Relaxed structures: Sc4In3N7

One point defect at a time was put into Sc4In3N7: N vacancy (site 7 of 7); Sc vacancy (site 3 of 4); Sc-on-In antisite (site 3 of 3). The perfect cell has 42 atoms. Its lattice was held, and the atoms relaxed.

Sc4In3N7 (Cm), relaxed in PBEsol (VASP):
{"group": "Cm", "cell": {"a": 5.595, "b": 3.23, "c": 18.345, "beta": 95.84}, "sites": [["In", "2a", 0.1442, 0, 0.4324], ["In", "2a", 0.4278, 0, 0.2834], ["In", "2a", 0.4993, 0.5, 0.9981], ["N", "2a", 0.0024, 0.5, 0.5071], ["N", "2a", 0.0695, 0, 0.2085], ["N", "2a", 0.141, 0.5, 0.9232], ["N", "2a", 0.215, 0, 0.645], ["N", "2a", 0.286, 0.5, 0.3578], ["N", "2a", 0.3577, 0, 0.0731], ["N", "2a", 0.4284, 0.5, 0.7853], ["Sc", "2a", 0.0717, 0.5, 0.7152], ["Sc", "2a", 0.2135, 0.5, 0.1407], ["Sc", "2a", 0.2852, 0, 0.8557], ["Sc", "2a", 0.3582, 0.5, 0.5746]]}

A neutral N vacancy (site 7 of 7) in Sc4In3N7 (Cm), 42-atom cell, spin-polarized, relaxed in PBEsol (VASP):
41
Lattice="-4.8456 -2.7976 0 -4.8456 2.7976 0 1.6152 -0.9325 -18.2497" pbc="T T T"
N -3.229 -1.866 -16.871
N -1.614 0.932 -16.871
Sc -4.845 -2.681 -15.642
Sc -6.561 -0.059 -15.642
Sc -3.128 -0.059 -15.642
N -4.845 -0.904 -14.49
N -1.59 -0.947 -14.49
N -3.255 1.85 -14.49
In -4.846 0.933 -13.06
In -3.231 -1.865 -13.031
In -1.615 0.933 -13.031
N -6.461 0 -11.757
N -3.23 0 -11.757
N 0 0.001 -11.757
In -4.847 -0.931 -10.321
In -1.616 -0.932 -10.322
In -3.232 1.866 -10.321
N -3.232 -1.864 -9.031
N -4.847 0.933 -9.035
N -1.617 0.933 -9.031
Sc -6.46 0 -7.73
Sc -3.229 -0.001 -7.73
Sc 0 0 -7.73
N -4.846 -0.932 -6.496
N -1.617 -0.932 -6.497
N -3.231 1.865 -6.496
Sc -6.461 -1.863 -5.204
Sc -3.232 -1.866 -5.204
Sc -4.845 0.932 -5.204
N -6.461 0.005 -3.905
N -3.226 -0.003 -3.905
N -0.004 -0.002 -3.905
Sc -4.847 -0.932 -2.672
Sc -1.615 -0.932 -2.694
Sc -3.232 1.865 -2.672
N -3.247 -1.875 -1.369
N -6.46 -1.846 -1.369
N -4.828 0.922 -1.368
In -6.46 0.036 -0.069
In -3.198 -0.019 -0.069
In -0.031 -0.019 -0.069

A neutral Sc vacancy (site 3 of 4) in Sc4In3N7 (Cm), 42-atom cell, spin-polarized, relaxed in PBEsol (VASP):
41
Lattice="-4.8456 -2.7976 0 -4.8456 2.7976 0 1.6152 -0.9325 -18.2497" pbc="T T T"
N -6.459 -1.864 -16.915
N -3.23 -1.867 -16.915
N -4.847 0.933 -16.915
Sc -6.461 0 -15.689
Sc -3.23 0 -15.681
Sc 0 0 -15.689
N -4.839 -0.93 -14.45
N -1.621 -0.929 -14.45
N -3.23 1.858 -14.45
In -6.453 -1.861 -13.066
In -3.23 -1.874 -13.066
In -4.853 0.937 -13.066
N -6.461 0 -11.759
N 0 0 -11.759
N -3.231 0 -11.684
In -4.801 -0.906 -10.293
In -1.66 -0.906 -10.293
In -3.231 1.813 -10.293
N -3.231 -1.987 -9.07
N -6.356 -1.804 -9.07
N -4.951 0.994 -9.069
Sc -6.461 0 -7.727
Sc 0 0 -7.727
N -4.975 -1.007 -6.391
N -1.486 -1.007 -6.39
N -8.076 -0.783 -6.391
Sc -3.23 -1.813 -5.266
Sc -4.8 0.906 -5.267
Sc -1.66 0.906 -5.266
N -6.461 0 -3.876
N -3.23 0 -3.914
N 0 0 -3.876
Sc -8.076 -0.918 -2.675
Sc -4.858 -0.94 -2.675
Sc -1.602 -0.94 -2.675
N -3.23 -1.863 -1.397
N -4.843 0.931 -1.396
N -1.617 0.931 -1.397
In -6.46 0 -0.052
In -3.231 0 -0.055
In 0 0 -0.052

A neutral Sc-on-In antisite (site 3 of 3) in Sc4In3N7 (Cm), 42-atom cell, relaxed in PBEsol (VASP):
42
Lattice="-4.8456 -2.7976 0 -4.8456 2.7976 0 1.6152 -0.9325 -18.2497" pbc="T T T"
N -3.23 -1.865 -16.901
N -4.846 0.933 -16.922
N -1.615 0.933 -16.901
Sc -6.455 0.003 -15.674
Sc -3.236 0.003 -15.674
Sc 0 -0.006 -15.674
N -1.562 -0.963 -14.42
N -4.846 -0.871 -14.42
N -3.284 1.834 -14.42
In -3.23 -1.865 -13.085
In -1.615 0.933 -13.085
Sc -4.846 0.933 -13.044
N -6.449 0.007 -11.733
N -3.242 0.007 -11.733
N 0 -0.013 -11.733
In -8.068 -0.928 -10.372
In -4.845 -0.942 -10.372
In -1.623 -0.928 -10.372
N -3.23 -1.865 -9.003
N -4.845 0.932 -9.004
N -1.615 0.932 -9.003
Sc -6.459 0.001 -7.772
Sc -3.232 0.001 -7.772
Sc 0 -0.002 -7.772
N -4.846 -0.933 -6.483
N -1.615 -0.932 -6.483
N -3.23 1.865 -6.483
Sc -3.23 -1.865 -5.203
Sc -4.846 0.933 -5.203
Sc -1.615 0.933 -5.203
N -6.461 0 -3.919
N -3.23 0 -3.919
N 0 0 -3.919
Sc -4.846 -0.933 -2.634
Sc -1.615 -0.932 -2.634
Sc -3.23 1.865 -2.634
N -6.461 -1.864 -1.399
N -3.232 -1.866 -1.399
N -4.845 0.932 -1.399
In -6.461 0 -0.032
In -3.231 0 -0.032
In 0 0 -0.032
